HfTaMo2C4 (Cmmm)

This crystal was built from HfTaNb2C4 (Cmmm; itself made from TaC by substitution) by replacing Nb by Mo.

How was it computed?
r2SCAN: meta-GGA DFT (our DFT code), gave the structure
HSE06: hybrid DFT (our DFT code), relaxed for itself
PBEsol: plane-wave DFT (our DFT code), relaxed for itself

Computing times, on virtual CPUs of a shared AMD EPYC server
Method | k-points | One run
r2SCAN (our DFT code) | 8×8×13 | 82 s on 1 CPU
r2SCAN (VASP) | 8×8×13 | not given
PBEsol (our DFT code) | 8×8×13 | 35 s on 1 CPU
r2SCAN+SOC (our DFT code) | 8×8×13 | 2 min on 2 CPUs
MS0 (VASP) | 8×8×13 | not given
HSE06 (our DFT code) | 7×7×11 | 74 s on 6 CPUs
PBEsol+DMFT (w2dynamics) | 12×8×8 | not given
One run is the wall time to compute the 8-atom cell from scratch, at fixed geometry with those k-points, plus any analysis of its bands, orbitals and charges, which differs between methods. DMFT's k-points and times are for primitive cells, which can have fewer atoms, and one run covers its bands and all the iterations of its loop.

A machine-learned potential finds that this structure, once disturbed, distorts and gains at least 14 meV per atom. The formation energy's elemental references include diamond-cubic C. HSE06 tends to make a metal's bands too wide and its moments too large, so a GGA is often nearer to measurement. The density of states is a broadened average over interpolated bands, and can be 20% or more from the value at the Fermi level itself.

Where are the atoms?
The crystal is orthorhombic (Cmmm). Its primitive cell in JSON:
{"lattice_angstrom": [[3.151, -4.4485, 0.0], [3.151, 4.4485, 0.0], [0.0, 0.0, 3.1439]], "species": ["C", "C", "C", "C", "Mo", "Mo", "Hf", "Ta"], "fractional": [[0.7534, 0.2466, 0.0], [0.756, 0.756, 0.5], [0.244, 0.244, 0.5], [0.2466, 0.7534, 0.0], [0.0, 0.5, 0.5], [0.5, 0.0, 0.5], [0.5, 0.5, 0.0], [0.0, 0.0, 0.0]]}

What does the calculation predict?
Property | r2SCAN | HSE06 | PBEsol
Formation energy (eV/atom) | −0.422 | −0.353 | −0.388
Volume per atom (Å³) | 11.02 | 10.85 | 10.81
Bulk modulus (GPa) | n/a | n/a | 324
Density of states at E_F (states/eV per atom) | 0.41 | 0.33 | 0.42

It has no band gap in r2SCAN. It has none in HSE06 either. MS0 in the program VASP disagrees on the formation energy, giving −0.205 eV/atom. Dynamical mean-field theory (PBEsol+DMFT in w2dynamics; U = 3.2 eV and J = 0.53 eV on Mo d) describes the paramagnet at 600 K. Such results depend on U and J. The paramagnet is a Fermi liquid. It has a mass enhancement of 1.1 and no large unscreened d moment.

What is known of its stability?
At 0 K, PBEsol finds it unstable, with imaginary vibration at the zone centre (down to 86i cm⁻¹).